Relaxed structures: ScIn3O6

In ScIn3O6, every In atom was replaced by Al, Ga or Y. Each began in the structure of ScIn3O6, and the atoms and the lattice relaxed within its symmetry.

ScY3O6 (R3), held on the lattice of ScIn3O6, relaxed in PBEsol (VASP):
{"group": "R3", "cell": {"a": 5.464, "c": 14.503}, "sites": [["O", "9b", 0.048, 0.6955, 0.4172], ["O", "9b", 0.0534, 0.3789, 0.9198], ["Sc", "3a", 0, 0, 0.3536], ["Y", "3a", 0, 0, 0.1364], ["Y", "3a", 0, 0, 0.6401], ["Y", "3a", 0, 0, 0.8591]]}
